Crystal record: Mn5PtCo6 (Cmmm)

Mn5PtCo6 was derived from Mn5FeCo6 (Cmmm) by replacing Fe by Pt.

How was it computed?
Structure relaxed by r2SCAN in the program VASP. Also run on that structure: mBEEF (VASP). Relaxed separately: PBEsol (VASP) and the machine-learned potential MACE-MPA-0.

Computing times, on virtual CPUs of a shared Intel Xeon server
Method | k-points | One run
r2SCAN (VASP) | 9×9×6 | not given
r2SCAN (GPAW) | 9×9×6 | 51 min on 8 CPUs
PBEsol (VASP) | 9×9×6 | not given
mBEEF (VASP) | 9×9×6 | not given
MACE-MPA-0 | n/a | under 1 s on 1 CPU
PBEsol+DMFT (w2dynamics) | 10×6×10 | not given
One run is the wall time to compute the 12-atom cell from scratch, at fixed geometry with those k-points, plus any analysis of its bands, orbitals and charges, which differs between methods. DMFT's k-points and times are for primitive cells, which can have fewer atoms, and one run covers its bands and all the iterations of its loop.

r2SCAN tends to overstate a metal's moments. The formation energy's elemental references include antiferromagnetic fcc Mn. mBEEF is a meta-GGA that was fitted to molecules, solids and adsorption together. The density of states is a broadened average over interpolated bands, and can be 20% or more from the value at the Fermi level itself. The spins were started parallel, and another order may lie lower. A review of the runs doubts the density of states from r2SCAN (VASP) and mBEEF (VASP), as the average over energy may be far from the value at the Fermi level itself, and can even change the other way.

Where are the atoms?
data_Mn5PtCo6
_symmetry_space_group_name_H-M 'Cmmm'
_symmetry_Int_Tables_number 65
_cell_length_a 4.106
_cell_length_b 12.32
_cell_length_c 5.796
_cell_angle_alpha 90
_cell_angle_beta 90
_cell_angle_gamma 90
loop_
_atom_site_label
_atom_site_fract_x
_atom_site_fract_y
_atom_site_fract_z
Mn1 0 0 0
Mn2 0 0.3316 0
Mn3 0 0.3302 0.5
Pt1 0 0 0.5
Co1 0 0.5 0.2482
Co2 0 0.1662 0.2494

What does the calculation predict?
Property | r2SCAN | PBEsol | MACE-MPA-0 | mBEEF
Formation energy (eV/atom) | −0.181 | 0.032 | −0.027 | n/a
Spin moment per atom (μB) | 2.25 | 1.77 | n/a | 2.28
Volume per atom (Å³) | 12.22 | 11.37 | 12.15 | n/a
Bulk modulus (GPa) | n/a | n/a | 173 | n/a
Density of states within 0.4 eV of E_F (states/eV per atom) | 0.82 | 1.14 | n/a | 0.74

It has no band gap in r2SCAN, and the states at the Fermi level are mainly Co d and Mn d. Dynamical mean-field theory (PBEsol+DMFT in w2dynamics; U = 7.3 eV and J = 0.88 eV on Co d; U = 6 eV and J = 0.76 eV on Mn d) describes the paramagnet at 600 K. Such results depend on U and J. The paramagnet is a bad metal, in which d electrons of Mn scatter too strongly to form quasiparticles, so it has no mass enhancement. It has unscreened d moments of up to 3.5 μB.

What is known of its stability?
At 0 K, MACE-MPA-0 finds no imaginary vibration at the zone centre.